Computed properties of SnSi2Ge4C (Pm)

This crystal was derived from SnSi6C (Pm; itself made from Si by substitution) by replacing 66.7% of the Si by Ge in an ordered pattern.

How was it computed?
Structure relaxed by r2SCAN in our DFT code. Relaxed separately: the machine-learned potential PET-MAD-S 1.6 and SOGGA11 (VASP).

Computing times, on virtual CPUs of a shared AMD EPYC server
Method | k-points | One run
r2SCAN (our DFT code) | 6×10×5 | 3.1 min on 1 CPU
SOGGA11 (VASP) | 6×10×5 | not given
r2SCAN+SOC (our DFT code) | 6×10×5 | 3.4 min on 2 CPUs
HSE06 (our DFT code) | 6×10×5 | 4.1 min on 6 CPUs
PET-MAD-S 1.6 | n/a | under 1 s on 1 CPU
One run is the wall time to compute the 8-atom cell from scratch, at fixed geometry with those k-points, plus any analysis of its bands, orbitals and charges, which differs between methods.

The formation energy's elemental references include diamond-cubic C. SOGGA11 is a GGA of the Minnesota family, which keeps the gradient expansion to second order and was otherwise fitted to molecules.

Where are the atoms?
The crystal is monoclinic (Pm). Its primitive cell in extended XYZ format, in Å:
8
Lattice="0 -0.0078 6.3 3.8068 0 0 0 6.7483 -0.006" pbc="T T T"
C 0 1.123 5.923
Si 0 5.732 2.733
Si 1.903 2.11 2.807
Ge 1.903 4.442 3.274
Ge 0 6.036 0.369
Ge 0 1.105 3.876
Ge 1.903 1.94 0.333
Sn 1.903 4.474 5.861

What does the calculation predict?
Property | Method and value
Formation energy (eV/atom) | r2SCAN gives 0.339, PET-MAD-S 1.6 gives 0.351, SOGGA11 gives 0.276
Volume per atom (Å³) | r2SCAN gives 20.23, PET-MAD-S 1.6 gives 20.24, SOGGA11 gives 19.99
Bulk modulus (GPa) | PET-MAD-S 1.6 gives 79

It has no band gap in r2SCAN. It has none in HSE06 either. The hybrid r2SCANh in our DFT code has no result, as it ends with partly filled bands, in which exact exchange at long range can trap a run. The hybrid r2SCANh in the program VASP has no result, as it ends with partly filled bands, in which exact exchange at long range can trap a run.

What is known of its stability?
At 0 K, r2SCAN finds no imaginary vibration at the zone centre. In r2SCAN it is unstable against its elements.